Relaxed structures: MgZnF4

Hydrostatic pressure was applied to MgZnF4. The atoms and the lattice relaxed at each pressure.

MgZnF4 (I41/amd), at 2.5 GPa, relaxed in PBE (GPAW):
{"group": "I4_1/amd", "origin": 2, "cell": {"a": 5.001, "c": 10.0}, "sites": [["F", "16f", 0.2461, 0, 0], ["Mg", "4a", 0, 0.25, 0.875], ["Zn", "4b", 0, 0.25, 0.375]]}

MgZnF4 (I41/amd), at 5 GPa, relaxed in PBE (GPAW):
{"group": "I4_1/amd", "origin": 2, "cell": {"a": 4.968, "c": 9.934}, "sites": [["F", "16f", 0.2459, 0, 0], ["Mg", "4a", 0, 0.25, 0.875], ["Zn", "4b", 0, 0.25, 0.375]]}

MgZnF4 (I41/amd), at 7.5 GPa, relaxed in PBE (GPAW):
{"group": "I4_1/amd", "origin": 2, "cell": {"a": 4.939, "c": 9.875}, "sites": [["F", "16f", 0.2458, 0, 0], ["Mg", "4a", 0, 0.25, 0.875], ["Zn", "4b", 0, 0.25, 0.375]]}
